Ta3Pt3Ge2Si (P-6)

Ta3Pt3Ge2Si was built from Ti3Co3Ge2Si (P-6; itself made from TiCoGe by substitution) by replacing Ti by Ta, then replacing Co by Pt.

The geometry is from PBEsol (GPAW, 650 eV cutoff) under symmetry constraints. Single-point runs followed with r2SCAN (VASP). Values from the machine-learned potential MACE-MPA-0 follow a separate relaxation.

Computing times, on virtual CPUs of a shared server
Method | k-points | One run
PBEsol (GPAW) | 6×6×9 | 1.7 min on 6 CPUs
r2SCAN (VASP) | 6×6×9 | not given
MACE-MPA-0 | n/a | under 1 s on 1 CPU
One run is the wall time to compute the 9-atom cell from scratch, at fixed geometry with those k-points, plus any analysis of its bands, orbitals and charges, which differs between methods.

The density of states is a broadened average over interpolated bands, and can be 20% or more from the value at the Fermi level itself.

The crystal is hexagonal (P-6). Its primitive cell in extended XYZ format, in Å:
9
Lattice="6.4585 0 0 -3.2293 5.5932 0 0 0 3.8811" pbc="T T T"
Si 0 0 0
Ta 0.578 1.842 1.941
Ta -1.923 4.172 1.941
Ta 1.345 5.173 1.941
Pt 4.95 1.81 0
Pt 2.322 0.402 0
Pt 2.416 3.381 0
Ge 0 3.729 0
Ge 3.229 1.864 1.941

Formation energy (eV/atom): PBEsol gives −0.528, MACE-MPA-0 gives −0.451
Volume per atom (Å³): PBEsol gives 15.58, MACE-MPA-0 gives 15.92
Bulk modulus (GPa): MACE-MPA-0 gives 224
Density of states at E_F (states/eV per atom): PBEsol gives 0.62, r2SCAN gives 0.55

It has no band gap in PBEsol, and the states at the Fermi level are mainly Ta d and Pt d.

At 0 K, MACE-MPA-0 finds no imaginary vibration in a supercell of 72 atoms.